Relaxed structures: MgCd5S3Se3

One point defect at a time was put into MgCd5S3Se3: O interstitial; H interstitial. The perfect cell has 36 atoms. Its lattice was held, and the atoms relaxed.

MgCd5S3Se3 (P3m1), relaxed in PBE (VASP):
{"group": "P3m1", "cell": {"a": 4.27, "c": 20.87}, "sites": [["Cd", "1b", "1/3", "2/3", 0.1536], ["Cd", "1b", "1/3", "2/3", 0.5056], ["Cd", "1b", "1/3", "2/3", 0.8431], ["Cd", "1c", "2/3", "1/3", 0.3297], ["Cd", "1c", "2/3", "1/3", 0.6672], ["Mg", "1c", "2/3", "1/3", 0.9995], ["S", "1b", "1/3", "2/3", 0.0305], ["S", "1c", "2/3", "1/3", 0.5438], ["S", "1c", "2/3", "1/3", 0.8814], ["Se", "1b", "1/3", "2/3", 0.3765], ["Se", "1b", "1/3", "2/3", 0.7141], ["Se", "1c", "2/3", "1/3", 0.201]]}

A neutral O interstitial in MgCd5S3Se3 (P3m1), 36-atom cell, relaxed in PBE (VASP):
37
Lattice="6.4043 3.6975 0 0 -7.395 0 0 0 -20.8703" pbc="T T T"
S 0.004 -4.958 -18.441
S 2.135 -1.256 -18.424
S 4.268 2.437 -18.441
Cd 0.003 -2.491 -17.659
Cd 4.269 -2.491 -17.66
Cd 2.136 1.2 -17.652
Se 0.05 -2.51 -14.957
Se 4.218 -2.51 -14.958
Se 2.134 1.136 -14.943
Cd 6.386 -1.298 -14.071
Cd 4.286 2.4 -14.071
Cd 2.134 -1.264 -13.832
S 6.368 -1.444 -11.494
S 4.306 2.255 -11.494
S 2.135 -1.801 -11.253
Cd 4.457 -2.804 -10.523
Cd 6.217 0.892 -10.524
Cd 2.136 -5.799 -10.372
O 2.129 -0.603 -10.16
Se 4.367 -2.408 -7.889
Se 6.305 1.289 -7.89
Se 2.134 -5.866 -7.722
Cd 2.134 -1.08 -7.472
Cd 4.316 -4.779 -6.709
Cd 6.356 -1.081 -6.71
Se 2.136 -1.194 -4.47
Se 4.286 -4.878 -4.08
Se 6.389 -1.181 -4.08
Cd 2.135 1.154 -3.275
Cd 0.118 -2.357 -3.23
Cd 4.153 -2.357 -3.23
S 0.017 -2.447 -0.655
S 4.254 -2.447 -0.655
S 2.136 1.224 -0.684
Mg 0.005 -4.927 -0.055
Mg 4.266 -4.927 -0.055
Mg 2.136 -1.22 -0.012

A neutral H interstitial in MgCd5S3Se3 (P3m1), 36-atom cell, spin-polarized, relaxed in PBE (VASP):
37
Lattice="6.4043 3.6975 0 0 -7.395 0 0 0 -20.8703" pbc="T T T"
Mg 2.13 -1.23 -20.857
S 4.242 -4.894 -18.43
S 2.116 -1.222 -18.401
S 6.359 -1.227 -18.43
Cd 2.107 -6.134 -17.695
Cd 6.366 1.242 -17.695
Cd 4.243 -2.45 -17.598
Se 2.089 -6.096 -15.009
Se 6.324 1.239 -15.009
Se 4.226 -2.44 -14.898
Cd 2.045 -1.181 -14.146
Cd 4.224 -4.928 -13.982
Cd 6.38 -1.194 -13.982
S 1.614 -0.932 -11.555
S 0.042 -4.875 -11.416
S 4.243 2.401 -11.416
H 2.772 -1.601 -11.096
Cd 2.123 -5.981 -10.458
Cd 6.242 1.152 -10.458
Cd 4.541 -2.622 -10.44
Se 0.033 -2.501 -7.812
Se 4.339 -2.505 -7.764
Se 2.183 1.222 -7.812
Cd 2.179 -1.258 -6.874
Cd 0.051 -4.957 -6.787
Cd 4.319 2.434 -6.787
Se 2.138 -1.235 -4.193
Se 0.02 -4.93 -4.126
Se 4.279 2.447 -4.126
Cd 0.026 -2.46 -3.166
Cd 4.265 -2.462 -3.205
Cd 2.144 1.208 -3.166
S 2.123 -6.162 -0.608
S 4.252 -2.455 -0.642
S 6.399 1.242 -0.608
Mg 4.257 -4.912 -0.015
Mg 6.382 -1.231 -0.015
